Relaxed structures: LaYAl2

In LaYAl2, one Al atom in 16 was replaced by Ga or Pb. All runs used one cell of 32 atoms, in which the atoms and the lattice relaxed.

LaYAl2 (P4/mmm), relaxed in HSE12:
{"group": "P4/mmm", "cell": {"a": 3.695, "c": 7.397}, "sites": [["Al", "2h", 0.5, 0.5, 0.273], ["La", "1a", 0, 0, 0], ["Y", "1b", 0, 0, 0.5]]}

Ga substituting for Al in LaYAl2 (P4/mmm), 1 in 16, relaxed in r2SCAN:
{"group": "I4mm", "cell": {"a": 10.479, "c": 14.825}, "sites": [["Al", "2a", 0, 0, 0.3656], ["Al", "2a", 0, 0, 0.6368], ["Al", "2a", 0, 0, 0.8626], ["Al", "4b", 0, 0.5, 0.1379], ["Al", "4b", 0, 0.5, 0.3618], ["Al", "8c", 0.2482, 0.2482, 0.6373], ["Al", "8c", 0.2498, 0.2498, 0.3626], ["Ga", "2a", 0, 0, 0.1373], ["La", "8d", 0, 0.248, 0.0008], ["La", "8d", 0, 0.2518, 0.4995], ["Y", "8d", 0, 0.2474, 0.2486], ["Y", "8d", 0, 0.2502, 0.7508]]}

Ga substituting for Al in LaYAl2 (P4/mmm), 1 in 16, relaxed in PBEsol:
{"group": "I4mm", "cell": {"a": 10.316, "c": 14.695}, "sites": [["Al", "2a", 0, 0, 0.3661], ["Al", "2a", 0, 0, 0.636], ["Al", "2a", 0, 0, 0.8632], ["Al", "4b", 0, 0.5, 0.1361], ["Al", "4b", 0, 0.5, 0.3637], ["Al", "8c", 0.2481, 0.2481, 0.6359], ["Al", "8c", 0.2498, 0.2498, 0.3639], ["Ga", "2a", 0, 0, 0.1369], ["La", "8d", 0, 0.2477, 0.0009], ["La", "8d", 0, 0.2513, 0.4995], ["Y", "8d", 0, 0.2479, 0.2486], ["Y", "8d", 0, 0.2506, 0.7507]]}

Ga substituting for Al in LaYAl2 (P4/mmm), 1 in 16, relaxed in r2SCAN+SOC:
{"group": "I4mm", "cell": {"a": 10.476, "c": 14.825}, "sites": [["Al", "2a", 0, 0, 0.3658], ["Al", "2a", 0, 0, 0.6366], ["Al", "2a", 0, 0, 0.8628], ["Al", "4b", 0, 0.5, 0.1379], ["Al", "4b", 0, 0.5, 0.3619], ["Al", "8c", 0.2482, 0.2482, 0.6371], ["Al", "8c", 0.2498, 0.2498, 0.3627], ["Ga", "2a", 0, 0, 0.1372], ["La", "8d", 0, 0.2481, 0.0008], ["La", "8d", 0, 0.2518, 0.4995], ["Y", "8d", 0, 0.2474, 0.2486], ["Y", "8d", 0, 0.2502, 0.7507]]}

Ga substituting for Al in LaYAl2 (P4/mmm), 1 in 16, relaxed in HSE06:
{"group": "I4mm", "cell": {"a": 10.451, "c": 14.802}, "sites": [["Al", "2a", 0, 0, 0.3658], ["Al", "2a", 0, 0, 0.6361], ["Al", "2a", 0, 0, 0.8633], ["Al", "4b", 0, 0.5, 0.1367], ["Al", "4b", 0, 0.5, 0.3631], ["Al", "8c", 0.2484, 0.2484, 0.6364], ["Al", "8c", 0.2499, 0.2499, 0.3635], ["Ga", "2a", 0, 0, 0.1369], ["La", "8d", 0, 0.2483, 0.0007], ["La", "8d", 0, 0.2513, 0.4995], ["Y", "8d", 0, 0.2481, 0.2489], ["Y", "8d", 0, 0.2503, 0.7506]]}

Pb substituting for Al in LaYAl2 (P4/mmm), 1 in 16, relaxed in r2SCAN:
{"group": "I4mm", "cell": {"a": 10.543, "c": 14.889}, "sites": [["Al", "2a", 0, 0, 0.3865], ["Al", "2a", 0, 0, 0.6132], ["Al", "2a", 0, 0, 0.8842], ["Al", "4b", 0, 0.5, 0.1125], ["Al", "4b", 0, 0.5, 0.3876], ["Al", "8c", 0.2486, 0.2486, 0.6125], ["Al", "8c", 0.2498, 0.2498, 0.3876], ["La", "8d", 0, 0.2503, 0.7498], ["La", "8d", 0, 0.2543, 0.2522], ["Pb", "2a", 0, 0, 0.1145], ["Y", "8d", 0, 0.249, 0.5001], ["Y", "8d", 0, 0.2538, 0.9981]]}

Pb substituting for Al in LaYAl2 (P4/mmm), 1 in 16, relaxed in PBEsol:
{"group": "I4mm", "cell": {"a": 10.371, "c": 14.771}, "sites": [["Al", "2a", 0, 0, 0.3662], ["Al", "2a", 0, 0, 0.6356], ["Al", "2a", 0, 0, 0.8644], ["Al", "4b", 0, 0.5, 0.1355], ["Al", "4b", 0, 0.5, 0.3643], ["Al", "8c", 0.2487, 0.2487, 0.636], ["Al", "8c", 0.2497, 0.2497, 0.8638], ["La", "8d", 0, 0.2501, 0.5001], ["La", "8d", 0, 0.2538, 0.9978], ["Pb", "2a", 0, 0, 0.1357], ["Y", "8d", 0, 0.2492, 0.7498], ["Y", "8d", 0, 0.2548, 0.2522]]}

Pb substituting for Al in LaYAl2 (P4/mmm), 1 in 16, relaxed in r2SCAN+SOC:
{"group": "I4mm", "cell": {"a": 10.539, "c": 14.884}, "sites": [["Al", "2a", 0, 0, 0.3864], ["Al", "2a", 0, 0, 0.6135], ["Al", "2a", 0, 0, 0.8833], ["Al", "4b", 0, 0.5, 0.1123], ["Al", "4b", 0, 0.5, 0.3879], ["Al", "8c", 0.2483, 0.2483, 0.6126], ["Al", "8c", 0.2498, 0.2498, 0.3876], ["La", "8d", 0, 0.2509, 0.75], ["La", "8d", 0, 0.2539, 0.252], ["Pb", "2a", 0, 0, 0.1146], ["Y", "8d", 0, 0.2489, 0.5], ["Y", "8d", 0, 0.2531, 0.9984]]}

Pb substituting for Al in LaYAl2 (P4/mmm), 1 in 16, relaxed in HSE06:
{"group": "I4mm", "cell": {"a": 10.513, "c": 14.878}, "sites": [["Al", "2a", 0, 0, 0.3659], ["Al", "2a", 0, 0, 0.6361], ["Al", "2a", 0, 0, 0.8641], ["Al", "4b", 0, 0.5, 0.1359], ["Al", "4b", 0, 0.5, 0.3639], ["Al", "8c", 0.2486, 0.2486, 0.6364], ["Al", "8c", 0.2497, 0.2497, 0.8634], ["La", "8d", 0, 0.2501, 0.5], ["La", "8d", 0, 0.2532, 0.9979], ["Pb", "2a", 0, 0, 0.1364], ["Y", "8d", 0, 0.2492, 0.7499], ["Y", "8d", 0, 0.2547, 0.2519]]}

Pb substituting for Al in LaYAl2 (P4/mmm), 1 in 16, relaxed in HSE12:
{"group": "I4mm", "cell": {"a": 10.508, "c": 14.865}, "sites": [["Al", "2a", 0, 0, 0.3657], ["Al", "2a", 0, 0, 0.6361], ["Al", "2a", 0, 0, 0.864], ["Al", "4b", 0, 0.5, 0.136], ["Al", "4b", 0, 0.5, 0.3638], ["Al", "8c", 0.2487, 0.2487, 0.6365], ["Al", "8c", 0.2497, 0.2497, 0.8633], ["La", "8d", 0, 0.2502, 0.5], ["La", "8d", 0, 0.2531, 0.998], ["Pb", "2a", 0, 0, 0.1366], ["Y", "8d", 0, 0.2492, 0.7499], ["Y", "8d", 0, 0.2547, 0.2519]]}
